Relaxed structures: Ba3W2O9

In Ba3W2O9, one Ba atom in 6 was replaced by K, Sr or Pb. All runs used one cell of 28 atoms, in which the atoms and the lattice relaxed.

K substituting for Ba in Ba3W2O9 (R-3c), 1 in 6, spin-polarized, relaxed in LDA (VASP):
28
Lattice="2.9175 4.5811 -5.0118 -5.774 4.5451 0 2.9175 4.5811 5.0118" pbc="T T T"
O -1.452 7.885 -4.214
Ba 0.041 5.697 -3.36
O 2.962 5.741 -3.381
Ba -2.845 7.98 -1.657
K 2.933 8.008 -1.708
O 0.023 8.039 -1.649
O 0.015 3.427 -1.476
O 1.438 5.62 -0.809
O -4.334 5.744 -0.849
O -1.41 5.655 -0.849
O -1.204 10.294 -0.712
O 1.296 10.268 -0.712
W 0.03 1.959 0.013
W 0 4.895 0.013
W 0.101 8.806 -0.011
W -0.009 11.755 -0.011
O -1.253 3.431 0.698
O 1.283 3.423 0.698
O -1.374 8.095 0.798
O 1.457 8.026 0.891
O 4.408 7.99 0.891
O 0.046 10.281 1.469
O -0.014 5.694 1.631
Ba -2.872 5.699 1.726
Ba 2.907 5.738 1.651
O -2.849 7.941 3.363
Ba 0.019 8 3.355
O 1.51 5.815 4.203

Sr substituting for Ba in Ba3W2O9 (R-3c), 1 in 6, relaxed in LDA (VASP):
28
Lattice="2.878 4.5474 -4.9748 -5.7599 4.5498 0 2.878 4.5474 4.9748" pbc="T T T"
O -1.498 7.915 -4.198
Ba -0.037 5.702 -3.33
O 2.892 5.778 -3.288
Sr 2.877 7.959 -1.795
O 0.089 8.001 -1.662
Ba -2.891 7.973 -1.642
O -0.001 3.411 -1.434
O -1.407 5.636 -0.813
O -4.355 5.736 -0.813
O 1.431 5.663 -0.783
O -1.276 10.223 -0.75
O 1.271 10.244 -0.75
W -0.015 1.958 0.017
W 0.013 4.864 0.017
W 0.058 8.78 -0.02
W -0.064 11.687 -0.02
O -1.273 3.406 0.764
O 1.271 3.417 0.764
O 4.305 7.921 0.832
O -1.386 8.005 0.777
O 1.449 7.997 0.832
O -0.003 10.234 1.454
Ba 2.913 5.667 1.645
O -0.016 5.591 1.687
Ba -2.881 5.686 1.672
O -2.973 7.918 3.313
Ba 0.007 7.947 3.332
O 1.445 5.706 4.192

Pb substituting for Ba in Ba3W2O9 (R-3c), 1 in 6, relaxed in LDA (VASP):
28
Lattice="2.9135 4.5772 -4.9874 -5.7712 4.5433 0 2.9135 4.5772 4.9874" pbc="T T T"
O -1.471 7.903 -4.209
Ba -0.006 5.701 -3.386
O 2.944 5.81 -3.318
Pb 2.928 8.002 -2.016
Ba -2.826 7.985 -1.646
O 0.083 8.024 -1.643
O 0.014 3.424 -1.404
O 1.446 5.643 -0.797
O -4.332 5.734 -0.824
O -1.411 5.658 -0.824
O -1.223 10.28 -0.731
O 1.307 10.267 -0.731
W 0.018 1.956 -0.011
W 0.01 4.893 -0.011
W 0.121 8.811 -0.001
W -0.037 11.736 -0.001
O -1.249 3.425 0.8
O 1.277 3.424 0.8
O -1.359 8.067 0.778
O 1.449 8.01 0.922
O 4.406 7.993 0.922
O 0.042 10.273 1.468
Ba 2.948 5.726 1.602
O -0.003 5.616 1.669
Ba -2.872 5.696 1.716
O -2.913 7.945 3.344
Ba -0.003 7.985 3.341
O 1.495 5.783 4.191
